Relaxed structures: TaSe2H

One point defect at a time was put into TaSe2H: H vacancy; Se vacancy (site 2 of 2); Ta vacancy. The perfect cell has 28 atoms. Its lattice was held, and the atoms relaxed.

TaSe2H (R3m), relaxed in r2SCAN+D3(BJ) (VASP):
{"group": "R3m", "cell": {"a": 3.42, "c": 19.983}, "sites": [["H", "3a", 0, 0, 0.3332], ["Se", "3a", 0, 0, 0.5793], ["Se", "3a", 0, 0, 0.754], ["Ta", "3a", 0, 0, 0.0001]]}

TaSe2H (R3m), relaxed in rev-vdW-DF2 (VASP):
{"group": "R3m", "cell": {"a": 3.427, "c": 19.983}, "sites": [["H", "3a", 0, 0, 0.3332], ["Se", "3a", 0, 0, 0.5784], ["Se", "3a", 0, 0, 0.755], ["Ta", "3a", 0, 0, 0.0001]]}

A neutral H vacancy in TaSe2H (R3m), 28-atom cell, spin-polarized, relaxed in r2SCAN+D3(BJ) (VASP):
{"group": "R3", "cell": {"a": 9.048, "c": 19.983}, "sites": [["H", "9b", 0.0466, 0.8099, 0.4284], ["H", "9b", 0.1434, 0.4302, 0.7618], ["Se", "3a", 0, 0, 0.0078], ["Se", "3a", 0, 0, 0.1827], ["Se", "9b", 0.0467, 0.8129, 0.8475], ["Se", "9b", 0.0468, 0.813, 0.6764], ["Se", "9b", 0.1454, 0.4283, 0.1829], ["Se", "9b", 0.1454, 0.4282, 0.0075], ["Ta", "3a", 0, 0, 0.4286], ["Ta", "9b", 0.0459, 0.8083, 0.0953], ["Ta", "9b", 0.1377, 0.4223, 0.4287]]}

A neutral H vacancy in TaSe2H (R3m), 28-atom cell, spin-polarized, relaxed in rev-vdW-DF2 (VASP):
{"group": "R3", "cell": {"a": 9.066, "c": 19.983}, "sites": [["H", "9b", 0.0467, 0.2365, 0.9049], ["H", "9b", 0.1427, 0.7128, 0.2383], ["Se", "3a", 0, 0, 0.8163], ["Se", "3a", 0, 0, 0.9932], ["Se", "9b", 0.0502, 0.2384, 0.4829], ["Se", "9b", 0.0503, 0.2385, 0.66], ["Se", "9b", 0.1461, 0.7133, 0.8183], ["Se", "9b", 0.1463, 0.7135, 0.9912], ["Ta", "3a", 0, 0, 0.5714], ["Ta", "9b", 0.0486, 0.2439, 0.238], ["Ta", "9b", 0.1417, 0.7125, 0.5713]]}

A neutral Se vacancy (site 2 of 2) in TaSe2H (R3m), 28-atom cell, relaxed in r2SCAN+D3(BJ) (VASP):
{"group": "R3", "cell": {"a": 9.048, "c": 19.983}, "sites": [["H", "3a", 0, 0, 0.3336], ["H", "9b", 0.0496, 0.8124, 0.999], ["H", "9b", 0.1612, 0.4516, 0.3435], ["Se", "3a", 0, 0, 0.5755], ["Se", "9b", 0.0499, 0.8111, 0.2454], ["Se", "9b", 0.0506, 0.807, 0.4192], ["Se", "9b", 0.142, 0.4225, 0.753], ["Se", "9b", 0.1423, 0.4285, 0.5783], ["Ta", "3a", 0, 0, 0.0002], ["Ta", "9b", 0.0471, 0.8113, 0.663], ["Ta", "9b", 0.1416, 0.4275, 0.9995]]}

A neutral Se vacancy (site 2 of 2) in TaSe2H (R3m), 28-atom cell, relaxed in rev-vdW-DF2 (VASP):
{"group": "R3", "cell": {"a": 9.066, "c": 19.983}, "sites": [["H", "3a", 0, 0, 0.6664], ["H", "9b", 0.0434, 0.2173, 0.3231], ["H", "9b", 0.1454, 0.7161, 0.6678], ["Se", "3a", 0, 0, 0.4253], ["Se", "9b", 0.047, 0.238, 0.0893], ["Se", "9b", 0.0527, 0.2437, 0.9127], ["Se", "9b", 0.1401, 0.7164, 0.2465], ["Se", "9b", 0.1443, 0.7162, 0.4222], ["Ta", "3a", 0, 0, 0.9998], ["Ta", "9b", 0.0467, 0.239, 0.6671], ["Ta", "9b", 0.1442, 0.7139, 0.0036]]}

A neutral Ta vacancy in TaSe2H (R3m), 28-atom cell, spin-polarized, relaxed in rev-vdW-DF2 (VASP):
{"group": "R3", "cell": {"a": 9.066, "c": 19.983}, "sites": [["H", "3a", 0, 0, 0.6661], ["H", "9b", 0.0463, 0.2384, 0.334], ["H", "9b", 0.136, 0.713, 0.6663], ["Se", "3a", 0, 0, 0.2447], ["Se", "3a", 0, 0, 0.4231], ["Se", "9b", 0.0436, 0.232, 0.0876], ["Se", "9b", 0.0469, 0.2362, 0.9123], ["Se", "9b", 0.1466, 0.7213, 0.2444], ["Se", "9b", 0.1472, 0.7211, 0.4222], ["Ta", "9b", 0.0528, 0.2409, 0.6663], ["Ta", "9b", 0.141, 0.7148, 0.0003]]}
